Relaxed structures: CaIrSn3

In CaIrSn3, every Sn atom was replaced by Al, Ga or Ge. Each began in the structure of CaIrSn3, and the atoms and the lattice relaxed within its symmetry.

CaIrSn3 (I4mm), relaxed in LDA (VASP):
{"group": "I4mm", "cell": {"a": 4.72, "c": 10.885}, "sites": [["Ca", "2a", 0, 0, 0.9988], ["Ir", "2a", 0, 0, 0.6508], ["Sn", "2a", 0, 0, 0.4219], ["Sn", "4b", 0, 0.5, 0.2488]]}

CaIrSn3 (I4mm), relaxed in SG4 (VASP):
{"group": "I4mm", "cell": {"a": 4.74, "c": 10.981}, "sites": [["Ca", "2a", 0, 0, 0.0003], ["Ir", "2a", 0, 0, 0.65], ["Sn", "2a", 0, 0, 0.4212], ["Sn", "4b", 0, 0.5, 0.2488]]}

CaIrAl3 (I4mm), relaxed in PBEsol (our DFT code):
{"group": "I4mm", "cell": {"a": 4.184, "c": 10.996}, "sites": [["Al", "2a", 0, 0, 0.4138], ["Al", "4b", 0, 0.5, 0.2534], ["Ca", "2a", 0, 0, 0.0142], ["Ir", "2a", 0, 0, 0.6345]]}

CaIrAl3 (I4mm), relaxed in LDA (VASP):
{"group": "I4mm", "cell": {"a": 4.144, "c": 10.956}, "sites": [["Al", "2a", 0, 0, 0.4133], ["Al", "4b", 0, 0.5, 0.2538], ["Ca", "2a", 0, 0, 0.0147], ["Ir", "2a", 0, 0, 0.6336]]}

CaIrAl3 (I4mm), relaxed in SG4 (VASP):
{"group": "I4mm", "cell": {"a": 4.18, "c": 11.016}, "sites": [["Al", "2a", 0, 0, 0.4135], ["Al", "4b", 0, 0.5, 0.2535], ["Ca", "2a", 0, 0, 0.0143], ["Ir", "2a", 0, 0, 0.6343]]}

CaIrAl3 (I4mm), relaxed in r2SCAN+SOC (our DFT code):
{"group": "I4mm", "cell": {"a": 4.218, "c": 10.956}, "sites": [["Al", "2a", 0, 0, 0.414], ["Al", "4b", 0, 0.5, 0.253], ["Ca", "2a", 0, 0, 0.0133], ["Ir", "2a", 0, 0, 0.6358]]}

CaIrGa3 (I4mm), relaxed in LDA (VASP):
{"group": "I4mm", "cell": {"a": 4.167, "c": 10.578}, "sites": [["Ca", "2a", 0, 0, 0.0098], ["Ga", "2a", 0, 0, 0.4089], ["Ga", "4b", 0, 0.5, 0.2578], ["Ir", "2a", 0, 0, 0.6348]]}

CaIrGa3 (I4mm), relaxed in SG4 (VASP):
{"group": "I4mm", "cell": {"a": 4.217, "c": 10.673}, "sites": [["Ca", "2a", 0, 0, 0.0102], ["Ga", "2a", 0, 0, 0.4099], ["Ga", "4b", 0, 0.5, 0.2568], ["Ir", "2a", 0, 0, 0.6356]]}

CaIrGa3 (I4mm), relaxed in r2SCAN+SOC (our DFT code):
{"group": "I4mm", "cell": {"a": 4.258, "c": 10.62}, "sites": [["Ca", "2a", 0, 0, 0.0094], ["Ga", "2a", 0, 0, 0.4104], ["Ga", "4b", 0, 0.5, 0.256], ["Ir", "2a", 0, 0, 0.6373]]}

CaIrGe3 (I4mm), relaxed in PBEsol (our DFT code):
{"group": "I4mm", "cell": {"a": 4.387, "c": 9.989}, "sites": [["Ca", "2a", 0, 0, 0.0001], ["Ge", "2a", 0, 0, 0.4113], ["Ge", "4b", 0, 0.5, 0.255], ["Ir", "2a", 0, 0, 0.6477]]}

CaIrGe3 (I4mm), relaxed in LDA (VASP):
{"group": "I4mm", "cell": {"a": 4.367, "c": 9.942}, "sites": [["Ca", "2a", 0, 0, 0.9996], ["Ge", "2a", 0, 0, 0.4115], ["Ge", "4b", 0, 0.5, 0.2552], ["Ir", "2a", 0, 0, 0.6478]]}

CaIrGe3 (I4mm), relaxed in SG4 (VASP):
{"group": "I4mm", "cell": {"a": 4.379, "c": 9.991}, "sites": [["Ca", "2a", 0, 0, 0.0005], ["Ge", "2a", 0, 0, 0.4109], ["Ge", "4b", 0, 0.5, 0.2552], ["Ir", "2a", 0, 0, 0.6474]]}

CaIrGe3 (I4mm), relaxed in r2SCAN+SOC (our DFT code):
{"group": "I4mm", "cell": {"a": 4.413, "c": 10.002}, "sites": [["Ca", "2a", 0, 0, 0.9993], ["Ge", "2a", 0, 0, 0.4122], ["Ge", "4b", 0, 0.5, 0.2546], ["Ir", "2a", 0, 0, 0.6486]]}

CaIrGa3 (I4mm), held on the lattice of CaIrSn3, relaxed in r2SCAN (our DFT code):
{"group": "I4mm", "cell": {"a": 4.774, "c": 11.03}, "sites": [["Ca", "2a", 0, 0, 0.9687], ["Ga", "2a", 0, 0, 0.4643], ["Ga", "4b", 0, 0.5, 0.2271], ["Ir", "2a", 0, 0, 0.6819]]}

CaIrGa3 (I4mm), held on the lattice of CaIrSn3, relaxed in PBEsol (our DFT code):
{"group": "I4mm", "cell": {"a": 4.75, "c": 10.968}, "sites": [["Ca", "2a", 0, 0, 0.972], ["Ga", "2a", 0, 0, 0.4585], ["Ga", "4b", 0, 0.5, 0.2299], ["Ir", "2a", 0, 0, 0.679]]}

CaIrGa3 (I4mm), held on the lattice of CaIrSn3, relaxed in LDA (VASP):
{"group": "I4mm", "cell": {"a": 4.72, "c": 10.883}, "sites": [["Ca", "2a", 0, 0, 0.9662], ["Ga", "2a", 0, 0, 0.4609], ["Ga", "4b", 0, 0.5, 0.2303], ["Ir", "2a", 0, 0, 0.6816]]}

CaIrGa3 (I4mm), held on the lattice of CaIrSn3, relaxed in SG4 (VASP):
{"group": "I4mm", "cell": {"a": 4.74, "c": 10.981}, "sites": [["Ca", "2a", 0, 0, 0.9973], ["Ga", "2a", 0, 0, 0.4423], ["Ga", "4b", 0, 0.5, 0.2323], ["Ir", "2a", 0, 0, 0.6649]]}

CaIrGa3 (I4mm), held on the lattice of CaIrSn3, relaxed in r2SCAN+SOC (our DFT code):
{"group": "I4mm", "cell": {"a": 4.778, "c": 11.014}, "sites": [["Ca", "2a", 0, 0, 0.9706], ["Ga", "2a", 0, 0, 0.4632], ["Ga", "4b", 0, 0.5, 0.2271], ["Ir", "2a", 0, 0, 0.6812]]}
